Relaxed structures: ZrTaC2

In ZrTaC2, every C atom was replaced by B, Si or Ge. Each began in the structure of ZrTaC2, and the atoms and the lattice relaxed within its symmetry.

ZrTaB2 (P4/mmm), held on the lattice of ZrTaC2, relaxed in r2SCAN (VASP):
{"group": "P4/mmm", "cell": {"a": 3.241, "c": 4.571}, "sites": [["B", "1b", 0, 0, 0.5], ["B", "1c", 0.5, 0.5, 0], ["Ta", "1a", 0, 0, 0], ["Zr", "1d", 0.5, 0.5, 0.5]]}
